Sr2BO3Br (P321)

Sr2BO3Br was derived from Pb2BO3Br (P321) by replacing Pb by Sr.

VASP relaxed the cell in r2SCAN, with PBE PAW potentials (B, O, Br, Sr_sv), a 520 eV cutoff, Gaussian smearing of 0.02 eV. A copy was also relaxed with the hybrid HSE06 (VASP) and PBEsol (VASP).

Computing times, on virtual CPUs of a shared Intel Xeon server
Method | k-points | One run
r2SCAN (VASP) | 6×6×4 | 1.9 min on 1 CPU
PBEsol (VASP) | 6×6×4 | 46 s on 1 CPU
LAK (VASP) | 6×6×4 | 3.4 min on 1 CPU
HSE06 (VASP) | 3×3×2 | 3.7 min on 1 CPU
DD-r2SCANH (VASP) | 4×4×2 | 2.7 min on 4 CPUs
One run is the wall time to compute the 7-atom cell from scratch, at fixed geometry with those k-points, plus any analysis of its bands, orbitals and charges, which differs between methods. One run of DD-r2SCANH (VASP) leaves out the run for its permittivity. Semilocal runs correct the energies, forces and stresses of HSE06 (VASP) for a coarse k-mesh, and a single run's time leaves them out.

A machine-learned potential finds that this structure, once disturbed, distorts and gains at least 70 meV per atom. The formation energy's elemental references include the Br2 molecule. The HSE06 k-mesh is coarse, which can put its gap about 0.1 eV off.

The crystal is trigonal (P321). Its primitive cell in extended XYZ format, in Å:
7
Lattice="5.1262 0 0 -2.5631 4.4394 0 0 0 6.9157" pbc="T T T"
B 0 0 0
O 3.749 0 0
O -1.875 3.247 0
O 0.688 1.192 0
Br 0 0 3.458
Sr 0 2.96 1.369
Sr 2.563 1.48 5.547

Sr has 3 Br at 3.62 and 3 O at 2.34 Å; B has 2 Br at 3.46 and 3 O at 1.38 Å.

At 0 K, r2SCAN finds it unstable against strain.

Band gap (eV): r2SCAN gives 2.96, HSE06 gives 3.99, PBEsol gives 2.54
Formation energy (eV/atom): r2SCAN gives −2.858, HSE06 gives −2.736, PBEsol gives −2.674
Volume per atom (Å³): r2SCAN gives 22.48, HSE06 gives 22.94, PBEsol gives 22.00
Harmonic-mean electron mass (m_e): r2SCAN gives 0.522, PBEsol gives 0.499
Long-wavelength refractive index: PBEsol gives 1.70
Highest TO phonon at Γ (cm⁻¹): PBEsol gives 1227

In r2SCAN the gap is indirect; the valence edge is mainly O p; the conduction edge is mainly Br s and Sr s. The hybrid DD-r2SCANH in the program VASP disagrees on the band gap, giving 5.62 eV.